Relaxed structures: In2AlPAs2

In In2AlPAs2, every P atom was replaced by N or Sb. Each began in the structure of In2AlPAs2, and the atoms and the lattice relaxed within its symmetry.

In2AlPAs2 (I-4m2), relaxed in r2SCAN (VASP):
{"group": "I-4m2", "cell": {"a": 4.164, "c": 17.689}, "sites": [["Al", "2c", 0, 0.5, 0.25], ["As", "4e", 0, 0, 0.1741], ["In", "4f", 0, 0.5, 0.5838], ["P", "2b", 0, 0, 0.5]]}

In2AlNAs2 (I-4m2), relaxed in PBE (GPAW):
{"group": "I-4m2", "cell": {"a": 3.997, "c": 16.86}, "sites": [["Al", "2c", 0, 0.5, 0.25], ["As", "4e", 0, 0, 0.1653], ["In", "4f", 0, 0.5, 0.5652], ["N", "2b", 0, 0, 0.5]]}
